Relaxed structures: TiAl2

One point defect at a time was put into TiAl2: Al vacancy (site 1 of 3); O interstitial. The perfect cell has 36 atoms. Its lattice was held, and the atoms relaxed.

A neutral Al vacancy (site 1 of 3) in TiAl2 (Cmmm), 36-atom cell, relaxed in PBEsol (VASP):
{"group": "Cmmm", "cell": {"a": 11.704, "b": 12.056, "c": 7.947}, "sites": [["Al", "2d", 0, 0, 0.5], ["Al", "4g", 0.1678, 0.5, 0], ["Al", "4h", 0.1685, 0.5, 0.5], ["Al", "4l", 0, 0.5, 0.2505], ["Al", "8n", 0, 0.1725, 0.2469], ["Al", "8o", 0.1608, 0, 0.244], ["Al", "16r", 0.1671, 0.328, 0.2511], ["Ti", "4i", 0, 0.3426, 0], ["Ti", "4j", 0, 0.3434, 0.5], ["Ti", "8p", 0.1687, 0.159, 0], ["Ti", "8q", 0.1651, 0.156, 0.5]]}

A neutral O interstitial in TiAl2 (Cmmm), 36-atom cell, relaxed in PBEsol (VASP):
37
Lattice="0 0 -7.9469 5.8522 -6.0281 0 -5.8522 -6.0281 0" pbc="T T T"
Ti -1.937 -7.903 -7.946
Ti 1.9 -7.906 -7.915
Al 3.915 -6.007 -7.932
Ti -1.937 -4.168 -7.92
Ti 0.079 -1.878 -7.915
Al -1.937 -2.099 -6.222
Al -1.937 -9.994 -5.979
Al 1.924 -10.001 -6
Al -0.01 -8.117 -5.965
Al -5.817 -6.017 -5.977
Al 1.943 -6.017 -5.977
Al 0.055 -3.973 -6
Al 1.988 -2.089 -5.965
Al -1.937 -6.022 -5.947
O -1.937 -2.012 -4.4
Ti 0.016 -10.197 -3.966
Ti -1.937 -7.926 -3.984
Ti 1.89 -7.915 -3.967
Al -3.865 -6.015 -3.964
Al -0.009 -6.015 -3.964
Ti 1.963 -4.169 -3.966
Ti 0.089 -1.887 -3.967
Al 3.915 -6.055 -3.919
Ti -1.937 -4.109 -3.949
Al -1.937 -9.98 -1.985
Al 1.962 -9.961 -1.989
Al -0.005 -8.114 -1.989
Al 1.966 -6.056 -1.984
Al -1.937 -6.022 -1.988
Al 0.017 -3.933 -1.989
Al 1.983 -2.086 -1.989
Al 0.013 -0.028 -1.984
Al -1.937 -2.078 -1.815
Ti 0.002 -10.183 -0.021
Al -3.877 -6.022 0.001
Al 0.004 -6.022 0.001
Ti 1.976 -4.155 -0.021
